Relaxed structures: FePtNi2

In FePtNi2, a fraction x of the Fe atoms was replaced by Mn. Every composition used one cell of 8 atoms with 2 of these sites, and the atoms and the lattice relaxed.

FePtNi2 (started in F222), spin-polarized, relaxed in r2SCAN+rVV10:
{"group": "I-4m2", "cell": {"a": 3.653, "c": 7.26}, "sites": [["Fe", "2a", 0, 0, 0], ["Ni", "2b", 0, 0, 0.5], ["Ni", "2c", 0, 0.5, 0.25], ["Pt", "2d", 0, 0.5, 0.75]]}

MnFePt2Ni4 (C222), spin-polarized, relaxed in PBEsol:
{"group": "C222", "cell": {"a": 5.14, "b": 7.275, "c": 5.132}, "sites": [["Fe", "2c", 0, 0.5, 0.5], ["Mn", "2a", 0, 0, 0], ["Ni", "2b", 0, 0.5, 0], ["Ni", "2d", 0, 0, 0.5], ["Ni", "4k", 0.25, 0.25, 0.749], ["Pt", "4k", 0.25, 0.25, 0.2506]]}

MnFePt2Ni4 (C222), spin-polarized, relaxed in r2SCAN+rVV10:
{"group": "C222", "cell": {"a": 5.186, "b": 7.309, "c": 5.191}, "sites": [["Fe", "2c", 0, 0.5, 0.5], ["Mn", "2a", 0, 0, 0], ["Ni", "2b", 0, 0.5, 0], ["Ni", "2d", 0, 0, 0.5], ["Ni", "4k", 0.25, 0.25, 0.7483], ["Pt", "4k", 0.25, 0.25, 0.2538]]}

MnFePt2Ni4 (C222), spin-polarized, relaxed in HSE06:
{"group": "C222", "cell": {"a": 5.394, "b": 7.217, "c": 5.382}, "sites": [["Fe", "2c", 0, 0.5, 0.5], ["Mn", "2a", 0, 0, 0], ["Ni", "2b", 0, 0.5, 0], ["Ni", "2d", 0, 0, 0.5], ["Ni", "4k", 0.25, 0.25, 0.7496], ["Pt", "4k", 0.25, 0.25, 0.2554]]}

MnPtNi2 (started in I-4m2), spin-polarized, relaxed in HSE06:
{"group": "F222", "cell": {"a": 5.476, "b": 5.489, "c": 7.24}, "sites": [["Mn", "4a", 0, 0, 0], ["Ni", "4b", 0, 0, 0.5], ["Ni", "4d", 0.25, 0.25, 0.75], ["Pt", "4c", 0.25, 0.25, 0.25]]}
